Relaxed structures: WB4

One point defect at a time was put into WB4: B vacancy; H interstitial. The perfect cell has 40 atoms. Its lattice was held, and the atoms relaxed.

A neutral B vacancy in WB4 (Immm), 40-atom cell, relaxed in PBEsol:
39
Lattice="0 -4.9519 -5.7726 0 -4.9519 5.7726 -5.9146 -4.9519 0" pbc="T T T"
B -4.371 -8.232 -5.009
B -1.454 -6.374 -4.791
B -2.998 -8.899 -3.838
B 0 -5.88 -3.707
B -2.964 -5.834 -3.727
W -4.434 -7.428 -2.891
W -1.489 -7.444 -2.888
B -2.983 -9.051 -2.075
B 0 -5.898 -1.984
B 0 -4.088 -2.043
B -2.983 -5.982 -1.938
B -1.467 -8.433 -0.957
B -4.453 -8.436 -0.949
B -1.461 -3.484 -0.949
B -4.43 -11.515 -0.829
B -4.461 -6.559 -0.826
B -1.484 -6.563 -0.829
W -2.954 -9.893 -0.006
W 0 -9.884 0.015
W 0 -4.959 0.01
W -2.96 -4.941 -0.006
B -4.439 -8.299 0.835
B -1.544 -8.232 0.763
B -1.475 -3.347 0.835
B -4.436 -11.376 0.956
B -4.46 -6.374 0.982
B -1.479 -6.424 0.956
B -2.916 -8.899 1.935
B -2.95 -5.834 2.046
B 0 -3.97 1.961
B 0 -5.862 2.05
W -4.425 -7.444 2.885
W -1.481 -7.428 2.882
B -2.931 -9.051 3.698
B 0 -4.055 3.749
B -2.932 -5.982 3.834
B 0 -5.949 3.87
B -4.448 -8.433 4.815
B -1.454 -6.559 4.947

A neutral H interstitial in WB4 (Immm), 40-atom cell, relaxed in PBEsol:
41
Lattice="0 -4.9519 -5.7726 0 -4.9519 5.7726 -5.9146 -4.9519 0" pbc="T T T"
B -4.481 -8.349 -4.867
B -1.453 -6.467 -4.874
B -5.901 -10.837 -3.788
B -5.909 -8.955 -3.781
B -2.942 -5.867 -3.769
B -2.942 -9.01 -3.711
W -4.421 -7.419 -2.888
W -1.463 -7.419 -2.888
B -5.897 -10.838 -1.993
B -5.889 -8.956 -2.001
B -2.942 -8.924 -1.958
B -2.942 -5.907 -1.976
B -4.431 -11.42 -0.908
B -4.415 -8.359 -0.899
B -1.468 -8.359 -0.899
B -4.429 -6.469 -0.902
B -1.455 -6.469 -0.902
B -1.402 -3.397 -0.915
W -5.906 -9.883 -0.005
W -2.942 -9.904 -0.005
W -2.942 -4.896 -0.005
H -2.935 -3.147 -0.005
B -4.431 -11.42 0.899
B -4.415 -8.359 0.89
B -1.468 -8.359 0.89
B -4.429 -6.469 0.893
B -1.455 -6.469 0.893
B -1.402 -3.397 0.906
B -2.942 -8.924 1.949
B -5.897 -10.838 1.984
B -5.889 -8.956 1.992
B -2.942 -5.907 1.967
W -4.421 -7.419 2.879
W -1.463 -7.419 2.879
B -2.942 -9.01 3.702
B -5.901 -10.837 3.779
B -5.909 -8.955 3.772
B -2.942 -5.867 3.76
B -4.481 -8.349 4.858
B -1.453 -6.467 4.864
W -5.893 -9.883 5.768
